Relaxed structures: FeCoNi2

Biaxial strain was applied to FeCoNi2 in the (001) plane. Positive strain is tensile. The atoms and the rest of the lattice relaxed, so that the only stress is the imposed one.

FeCoNi2 (P4/mmm), spin-polarized, relaxed in LDA (VASP):
{"group": "P4/mmm", "cell": {"a": 3.403, "c": 3.521}, "sites": [["Co", "1c", 0.5, 0.5, 0], ["Fe", "1a", 0, 0, 0], ["Ni", "2e", 0, 0.5, 0.5]]}

FeCoNi2 (P4/mmm), spin-polarized, relaxed in OFR2 (VASP):
{"group": "P4/mmm", "cell": {"a": 3.451, "c": 3.562}, "sites": [["Co", "1c", 0.5, 0.5, 0], ["Fe", "1a", 0, 0, 0], ["Ni", "2e", 0, 0.5, 0.5]]}

FeCoNi2 (P4/mmm), spin-polarized, relaxed in HISS (our DFT code) (doubtful: it relaxed to a cell whose proportions differ from the given one's by over 8%):
{"group": "P4/mmm", "cell": {"a": 3.651, "c": 3.444}, "sites": [["Co", "1c", 0.5, 0.5, 0], ["Fe", "1a", 0, 0, 0], ["Ni", "2e", 0, 0.5, 0.5]]}

FeCoNi2 (P4/mmm), -2% biaxial strain in the (001) plane, spin-polarized, relaxed in r2SCAN (our DFT code):
{"group": "P4/mmm", "cell": {"a": 3.412, "c": 3.651}, "sites": [["Co", "1c", 0.5, 0.5, 0], ["Fe", "1a", 0, 0, 0], ["Ni", "2e", 0, 0.5, 0.5]]}

FeCoNi2 (P4/mmm), -2% biaxial strain in the (001) plane, spin-polarized, relaxed in PBEsol (our DFT code):
{"group": "P4/mmm", "cell": {"a": 3.382, "c": 3.62}, "sites": [["Co", "1c", 0.5, 0.5, 0], ["Fe", "1a", 0, 0, 0], ["Ni", "2e", 0, 0.5, 0.5]]}

FeCoNi2 (P4/mmm), -2% biaxial strain in the (001) plane, spin-polarized, relaxed in LDA (VASP):
{"group": "P4/mmm", "cell": {"a": 3.335, "c": 3.589}, "sites": [["Co", "1c", 0.5, 0.5, 0], ["Fe", "1a", 0, 0, 0], ["Ni", "2e", 0, 0.5, 0.5]]}

FeCoNi2 (P4/mmm), -2% biaxial strain in the (001) plane, spin-polarized, relaxed in OFR2 (VASP):
{"group": "P4/mmm", "cell": {"a": 3.382, "c": 3.628}, "sites": [["Co", "1c", 0.5, 0.5, 0], ["Fe", "1a", 0, 0, 0], ["Ni", "2e", 0, 0.5, 0.5]]}

FeCoNi2 (P4/mmm), -2% biaxial strain in the (001) plane, spin-polarized, relaxed in HSE06 (our DFT code):
{"group": "P4/mmm", "cell": {"a": 3.511, "c": 3.604}, "sites": [["Co", "1c", 0.5, 0.5, 0], ["Fe", "1a", 0, 0, 0], ["Ni", "2e", 0, 0.5, 0.5]]}

FeCoNi2 (P4/mmm), -2% biaxial strain in the (001) plane, spin-polarized, relaxed in HISS (our DFT code) (doubtful: it relaxed to a cell whose proportions differ from the given one's by over 8%):
{"group": "P4/mmm", "cell": {"a": 3.578, "c": 3.519}, "sites": [["Co", "1c", 0.5, 0.5, 0], ["Fe", "1a", 0, 0, 0], ["Ni", "2e", 0, 0.5, 0.5]]}

FeCoNi2 (P4/mmm), -1% biaxial strain in the (001) plane, spin-polarized, relaxed in r2SCAN (our DFT code):
{"group": "P4/mmm", "cell": {"a": 3.447, "c": 3.617}, "sites": [["Co", "1c", 0.5, 0.5, 0], ["Fe", "1a", 0, 0, 0], ["Ni", "2e", 0, 0.5, 0.5]]}

FeCoNi2 (P4/mmm), -1% biaxial strain in the (001) plane, spin-polarized, relaxed in PBEsol (our DFT code):
{"group": "P4/mmm", "cell": {"a": 3.417, "c": 3.586}, "sites": [["Co", "1c", 0.5, 0.5, 0], ["Fe", "1a", 0, 0, 0], ["Ni", "2e", 0, 0.5, 0.5]]}

FeCoNi2 (P4/mmm), -1% biaxial strain in the (001) plane, spin-polarized, relaxed in LDA (VASP):
{"group": "P4/mmm", "cell": {"a": 3.369, "c": 3.555}, "sites": [["Co", "1c", 0.5, 0.5, 0], ["Fe", "1a", 0, 0, 0], ["Ni", "2e", 0, 0.5, 0.5]]}

FeCoNi2 (P4/mmm), -1% biaxial strain in the (001) plane, spin-polarized, relaxed in OFR2 (VASP):
{"group": "P4/mmm", "cell": {"a": 3.417, "c": 3.595}, "sites": [["Co", "1c", 0.5, 0.5, 0], ["Fe", "1a", 0, 0, 0], ["Ni", "2e", 0, 0.5, 0.5]]}

FeCoNi2 (P4/mmm), -1% biaxial strain in the (001) plane, spin-polarized, relaxed in HSE06 (our DFT code):
{"group": "P4/mmm", "cell": {"a": 3.547, "c": 3.57}, "sites": [["Co", "1c", 0.5, 0.5, 0], ["Fe", "1a", 0, 0, 0], ["Ni", "2e", 0, 0.5, 0.5]]}

FeCoNi2 (P4/mmm), -1% biaxial strain in the (001) plane, spin-polarized, relaxed in HISS (our DFT code) (doubtful: it relaxed to a cell whose proportions differ from the given one's by over 8%):
{"group": "P4/mmm", "cell": {"a": 3.615, "c": 3.484}, "sites": [["Co", "1c", 0.5, 0.5, 0], ["Fe", "1a", 0, 0, 0], ["Ni", "2e", 0, 0.5, 0.5]]}

FeCoNi2 (P4/mmm), +1% biaxial strain in the (001) plane, spin-polarized, relaxed in r2SCAN (our DFT code):
{"group": "P4/mmm", "cell": {"a": 3.516, "c": 3.548}, "sites": [["Co", "1c", 0.5, 0.5, 0], ["Fe", "1a", 0, 0, 0], ["Ni", "2e", 0, 0.5, 0.5]]}

FeCoNi2 (P4/mmm), +1% biaxial strain in the (001) plane, spin-polarized, relaxed in PBEsol (our DFT code):
{"group": "P4/mmm", "cell": {"a": 3.486, "c": 3.517}, "sites": [["Co", "1c", 0.5, 0.5, 0], ["Fe", "1a", 0, 0, 0], ["Ni", "2e", 0, 0.5, 0.5]]}

FeCoNi2 (P4/mmm), +1% biaxial strain in the (001) plane, spin-polarized, relaxed in LDA (VASP):
{"group": "P4/mmm", "cell": {"a": 3.437, "c": 3.485}, "sites": [["Co", "1c", 0.5, 0.5, 0], ["Fe", "1a", 0, 0, 0], ["Ni", "2e", 0, 0.5, 0.5]]}

FeCoNi2 (P4/mmm), +1% biaxial strain in the (001) plane, spin-polarized, relaxed in OFR2 (VASP):
{"group": "P4/mmm", "cell": {"a": 3.486, "c": 3.527}, "sites": [["Co", "1c", 0.5, 0.5, 0], ["Fe", "1a", 0, 0, 0], ["Ni", "2e", 0, 0.5, 0.5]]}

FeCoNi2 (P4/mmm), +1% biaxial strain in the (001) plane, spin-polarized, relaxed in HSE06 (our DFT code):
{"group": "P4/mmm", "cell": {"a": 3.619, "c": 3.498}, "sites": [["Co", "1c", 0.5, 0.5, 0], ["Fe", "1a", 0, 0, 0], ["Ni", "2e", 0, 0.5, 0.5]]}

FeCoNi2 (P4/mmm), +1% biaxial strain in the (001) plane, spin-polarized, relaxed in HISS (our DFT code) (doubtful: it relaxed to a cell whose proportions differ from the given one's by over 8%):
{"group": "P4/mmm", "cell": {"a": 3.688, "c": 3.404}, "sites": [["Co", "1c", 0.5, 0.5, 0], ["Fe", "1a", 0, 0, 0], ["Ni", "2e", 0, 0.5, 0.5]]}

FeCoNi2 (P4/mmm), +2% biaxial strain in the (001) plane, spin-polarized, relaxed in r2SCAN (our DFT code):
{"group": "P4/mmm", "cell": {"a": 3.551, "c": 3.512}, "sites": [["Co", "1c", 0.5, 0.5, 0], ["Fe", "1a", 0, 0, 0], ["Ni", "2e", 0, 0.5, 0.5]]}

FeCoNi2 (P4/mmm), +2% biaxial strain in the (001) plane, spin-polarized, relaxed in PBEsol (our DFT code):
{"group": "P4/mmm", "cell": {"a": 3.52, "c": 3.481}, "sites": [["Co", "1c", 0.5, 0.5, 0], ["Fe", "1a", 0, 0, 0], ["Ni", "2e", 0, 0.5, 0.5]]}

FeCoNi2 (P4/mmm), +2% biaxial strain in the (001) plane, spin-polarized, relaxed in LDA (VASP):
{"group": "P4/mmm", "cell": {"a": 3.471, "c": 3.447}, "sites": [["Co", "1c", 0.5, 0.5, 0], ["Fe", "1a", 0, 0, 0], ["Ni", "2e", 0, 0.5, 0.5]]}

FeCoNi2 (P4/mmm), +2% biaxial strain in the (001) plane, spin-polarized, relaxed in OFR2 (VASP):
{"group": "P4/mmm", "cell": {"a": 3.52, "c": 3.492}, "sites": [["Co", "1c", 0.5, 0.5, 0], ["Fe", "1a", 0, 0, 0], ["Ni", "2e", 0, 0.5, 0.5]]}

FeCoNi2 (P4/mmm), +2% biaxial strain in the (001) plane, spin-polarized, relaxed in HSE06 (our DFT code):
{"group": "P4/mmm", "cell": {"a": 3.655, "c": 3.46}, "sites": [["Co", "1c", 0.5, 0.5, 0], ["Fe", "1a", 0, 0, 0], ["Ni", "2e", 0, 0.5, 0.5]]}

FeCoNi2 (P4/mmm), +2% biaxial strain in the (001) plane, spin-polarized, relaxed in HISS (our DFT code) (doubtful: it relaxed to a cell whose proportions differ from the given one's by over 8%):
{"group": "P4/mmm", "cell": {"a": 3.724, "c": 3.352}, "sites": [["Co", "1c", 0.5, 0.5, 0], ["Fe", "1a", 0, 0, 0], ["Ni", "2e", 0, 0.5, 0.5]]}

FeCoNi2 (P4/mmm), +2% biaxial strain in the (001) plane, other dimensions held, spin-polarized, relaxed in r2SCAN (our DFT code):
{"group": "P4/mmm", "cell": {"a": 3.551, "c": 3.582}, "sites": [["Co", "1c", 0.5, 0.5, 0], ["Fe", "1a", 0, 0, 0], ["Ni", "2e", 0, 0.5, 0.5]]}

FeCoNi2 (P4/mmm), +2% biaxial strain in the (001) plane, other dimensions held, spin-polarized, relaxed in PBEsol (our DFT code):
{"group": "P4/mmm", "cell": {"a": 3.52, "c": 3.552}, "sites": [["Co", "1c", 0.5, 0.5, 0], ["Fe", "1a", 0, 0, 0], ["Ni", "2e", 0, 0.5, 0.5]]}

FeCoNi2 (P4/mmm), +2% biaxial strain in the (001) plane, other dimensions held, spin-polarized, relaxed in LDA (VASP):
{"group": "P4/mmm", "cell": {"a": 3.471, "c": 3.521}, "sites": [["Co", "1c", 0.5, 0.5, 0], ["Fe", "1a", 0, 0, 0], ["Ni", "2e", 0, 0.5, 0.5]]}

FeCoNi2 (P4/mmm), +2% biaxial strain in the (001) plane, other dimensions held, spin-polarized, relaxed in OFR2 (VASP):
{"group": "P4/mmm", "cell": {"a": 3.52, "c": 3.562}, "sites": [["Co", "1c", 0.5, 0.5, 0], ["Fe", "1a", 0, 0, 0], ["Ni", "2e", 0, 0.5, 0.5]]}

FeCoNi2 (P4/mmm), +2% biaxial strain in the (001) plane, other dimensions held, spin-polarized, relaxed in HSE06 (our DFT code):
{"group": "P4/mmm", "cell": {"a": 3.655, "c": 3.536}, "sites": [["Co", "1c", 0.5, 0.5, 0], ["Fe", "1a", 0, 0, 0], ["Ni", "2e", 0, 0.5, 0.5]]}

FeCoNi2 (P4/mmm), +2% biaxial strain in the (001) plane, other dimensions held, spin-polarized, relaxed in HISS (our DFT code) (doubtful: it relaxed to a cell whose proportions differ from the given one's by over 8%):
{"group": "P4/mmm", "cell": {"a": 3.724, "c": 3.444}, "sites": [["Co", "1c", 0.5, 0.5, 0], ["Fe", "1a", 0, 0, 0], ["Ni", "2e", 0, 0.5, 0.5]]}
